Computed properties of MgGeNBi (P3m1)

This crystal was built from MgGeNSb (P3m1; itself made from AlN by substitution) by replacing Sb by Bi.

PBEsol: plane-wave DFT (our DFT code), gave the structure
MACE-MPA-0: machine-learned potential, relaxed for itself
r2SCAN: meta-GGA DFT (our DFT code), relaxed for itself
PBE: plane-wave DFT (VASP), relaxed for itself

Computing times, on virtual CPUs of a shared Intel Xeon (Granite Rapids) server
Method | k-points | One run
PBEsol (our DFT code) | 11×11×5 | 41 s on 1 CPU
PBE (VASP) | 11×11×5 | not given
r2SCAN (our DFT code) | 11×11×5 | 30 s on 1 CPU
HSE06 (our DFT code) | 6×6×3 | 1.9 min on 1 CPU
MACE-MPA-0 | n/a | under 1 s on 1 CPU
One run is the wall time to compute the 4-atom cell from scratch, at fixed geometry with those k-points, plus any analysis of its bands, orbitals and charges, which differs between methods.

A machine-learned potential finds that this structure, once disturbed, distorts and gains at least 122 meV per atom. The density of states is a broadened average over interpolated bands, and can be 20% or more from the value at the Fermi level itself.

Property | PBEsol | MACE-MPA-0 | r2SCAN | PBE
Formation energy (eV/atom) | −0.053 | −0.125 | −0.078 | −0.012
Volume per atom (Å³) | 21.48 | 22.60 | 21.84 | 22.45
Bulk modulus (GPa) | n/a | 34 | n/a | n/a
Density of states at E_F (states/eV per atom) | 0.22 | n/a | 0.12 | 0.23
Shear modulus (GPa) | n/a | 11 | n/a | n/a
Highest phonon at Γ (cm⁻¹) | 625 | 611 | 648 | n/a

It has no band gap in PBEsol. Local-orbital PBE+D3 in the program CP2K has no result, as it failed a test of convergence.

At 0 K, PBEsol finds almost no stiffness against one strain, though PBEsol in the program VASP finds no imaginary vibration at the zone centre.

data_MgGeNBi
_symmetry_space_group_name_H-M 'P3m1'
_symmetry_Int_Tables_number 156
_cell_length_a 3.81
_cell_length_b 3.81
_cell_length_c 6.835
_cell_angle_alpha 90
_cell_angle_beta 90
_cell_angle_gamma 120
loop_
_atom_site_label
_atom_site_fract_x
_atom_site_fract_y
_atom_site_fract_z
N1 0 0 0.1295
Mg1 0.6667 0.3333 0.0853
Ge1 0 0 0.3998
Bi1 0.6667 0.3333 0.6254